Relaxed structures: NaY2FeO6

A uniaxial stress strained NaY2FeO6 along [0001]. Positive strain is tensile. Indices refer to the conventional cell of the ordered crystal (R-3). The atoms and the rest of the lattice relaxed, so that the only stress is the imposed one.

NaY2FeO6 (R-3), spin-polarized, relaxed in PBEsol (GPAW):
{"group": "R-3", "cell": {"a": 5.615, "c": 12.854}, "sites": [["Fe", "3a", 0, 0, 0], ["Na", "3b", 0, 0, 0.5], ["O", "18f", 0.0298, 0.2809, 0.0847], ["Y", "6c", 0, 0, 0.2288]]}

NaY2FeO6 (R-3), -1.5% uniaxial strain along [0001], spin-polarized, relaxed in r2SCAN (VASP):
{"group": "R-3", "cell": {"a": 5.609, "c": 12.654}, "sites": [["Fe", "3a", 0, 0, 0], ["Na", "3b", 0, 0, 0.5], ["O", "18f", 0.038, 0.2857, 0.084], ["Y", "6c", 0, 0, 0.2351]]}

NaY2FeO6 (R-3), -1.5% uniaxial strain along [0001], spin-polarized, relaxed in PBEsol (GPAW):
{"group": "R-3", "cell": {"a": 5.621, "c": 12.661}, "sites": [["Fe", "3a", 0, 0, 0], ["Na", "3b", 0, 0, 0.5], ["O", "18f", 0.0313, 0.2821, 0.085], ["Y", "6c", 0, 0, 0.2311]]}

NaY2FeO6 (R-3), +1.5% uniaxial strain along [0001], spin-polarized, relaxed in r2SCAN (VASP):
{"group": "R-3", "cell": {"a": 5.594, "c": 13.039}, "sites": [["Fe", "3a", 0, 0, 0], ["Na", "3b", 0, 0, 0.5], ["O", "18f", 0.0356, 0.2838, 0.0835], ["Y", "6c", 0, 0, 0.2308]]}

NaY2FeO6 (R-3), +1.5% uniaxial strain along [0001], spin-polarized, relaxed in PBEsol (GPAW):
{"group": "R-3", "cell": {"a": 5.61, "c": 13.047}, "sites": [["Fe", "3a", 0, 0, 0], ["Na", "3b", 0, 0, 0.5], ["O", "18f", 0.0281, 0.2797, 0.0844], ["Y", "6c", 0, 0, 0.2265]]}

NaY2FeO6 (R-3), +3% uniaxial strain along [0001], spin-polarized, relaxed in r2SCAN (VASP):
{"group": "R-3", "cell": {"a": 5.588, "c": 13.232}, "sites": [["Fe", "3a", 0, 0, 0], ["Na", "3b", 0, 0, 0.5], ["O", "18f", 0.0341, 0.2827, 0.0832], ["Y", "6c", 0, 0, 0.2287]]}

NaY2FeO6 (R-3), +3% uniaxial strain along [0001], spin-polarized, relaxed in PBEsol (GPAW):
{"group": "R-3", "cell": {"a": 5.605, "c": 13.239}, "sites": [["Fe", "3a", 0, 0, 0], ["Na", "3b", 0, 0, 0.5], ["O", "18f", 0.0261, 0.2784, 0.084], ["Y", "6c", 0, 0, 0.2244]]}

NaY2FeO6 (R-3), +3% uniaxial strain along [0001], other dimensions held, spin-polarized, relaxed in r2SCAN (VASP):
{"group": "R-3", "cell": {"a": 5.601, "c": 13.232}, "sites": [["Fe", "3a", 0, 0, 0], ["Na", "3b", 0, 0, 0.5], ["O", "18f", 0.0331, 0.2819, 0.0833], ["Y", "6c", 0, 0, 0.2283]]}

NaY2FeO6 (R-3), +3% uniaxial strain along [0001], other dimensions held, spin-polarized, relaxed in PBEsol (GPAW):
{"group": "R-3", "cell": {"a": 5.615, "c": 13.239}, "sites": [["Fe", "3a", 0, 0, 0], ["Na", "3b", 0, 0, 0.5], ["O", "18f", 0.0254, 0.2778, 0.084], ["Y", "6c", 0, 0, 0.2242]]}
